Relaxed structures: FeCo2Ni2

The outermost plane of Co on both faces of a (100) film of FeCo2Ni2 was replaced by Mn, Cu or Pt. The film has 15 atoms in its cell. They relaxed, at the in-plane lattice that an earlier step gave it.

A (100) film of FeCo2Ni2, about 11 Å thick (on the ordered crystal's own axes), spin-polarized, relaxed in PBEsol:
15
Lattice="6.053 0 0 0 2.4596 0 0 0 22.9151" pbc="T T F"
Co 2.98 1.23 6.626
Ni 1.001 0 7.253
Fe 5.021 1.23 7.795
Ni 3.005 0 8.652
Co 0.95 1.23 9.329
Co 5.01 0 10.008
Ni 2.978 1.23 10.777
Fe 0.958 0 11.458
Ni 4.991 1.23 12.138
Co 2.959 0 12.907
Co 0.967 1.23 13.586
Ni 4.964 0 14.263
Fe 2.948 1.23 15.12
Ni 0.915 0 15.662
Co 4.99 1.23 16.289

A (100) film of FeCo2Ni2, about 11 Å thick (on the ordered crystal's own axes), with Mn for the outermost Co, spin-polarized, relaxed in PBEsol:
15
Lattice="6.053 0 0 0 2.4596 0 0 0 22.6657" pbc="T T F"
Mn 2.931 1.23 6.334
Ni 0.967 0 7.097
Fe 5.071 1.23 7.779
Ni 3.021 0 8.478
Co 0.979 1.23 9.171
Co 5.008 0 9.928
Ni 2.986 1.23 10.627
Fe 0.958 0 11.333
Ni 4.983 1.23 12.039
Co 2.961 0 12.738
Co 0.938 1.23 13.494
Ni 4.949 0 14.188
Fe 2.898 1.23 14.887
Ni 0.949 0 15.569
Mn 5.038 1.23 16.331

A (100) film of FeCo2Ni2, about 11 Å thick (on the ordered crystal's own axes), with Cu for the outermost Co, spin-polarized, relaxed in PBEsol:
15
Lattice="6.053 0 0 0 2.4596 0 0 0 22.6657" pbc="T T F"
Cu 2.923 1.23 6.414
Ni 0.931 0 7.132
Fe 5.016 1.23 7.759
Ni 3.003 0 8.52
Co 0.957 1.23 9.201
Co 5.015 0 9.913
Ni 2.983 1.23 10.627
Fe 0.958 0 11.333
Ni 4.986 1.23 12.039
Co 2.954 0 12.753
Co 0.959 1.23 13.465
Ni 4.966 0 14.146
Fe 2.953 1.23 14.907
Ni 0.985 0 15.534
Cu 5.046 1.23 16.252

A (100) film of FeCo2Ni2, about 11 Å thick (on the ordered crystal's own axes), with Pt for the outermost Co, spin-polarized, relaxed in PBEsol:
15
Lattice="6.053 0 0 0 2.4596 0 0 0 22.6657" pbc="T T F"
Pt 3.026 1.23 6.263
Ni 0.975 0 7.118
Fe 5.046 1.23 7.715
Ni 3.009 0 8.534
Co 0.96 1.23 9.212
Co 5.019 0 9.897
Ni 2.985 1.23 10.634
Fe 0.958 0 11.333
Ni 4.984 1.23 12.031
Co 2.95 0 12.768
Co 0.956 1.23 13.453
Ni 4.96 0 14.132
Fe 2.923 1.23 14.95
Ni 0.941 0 15.548
Pt 4.943 1.23 16.403
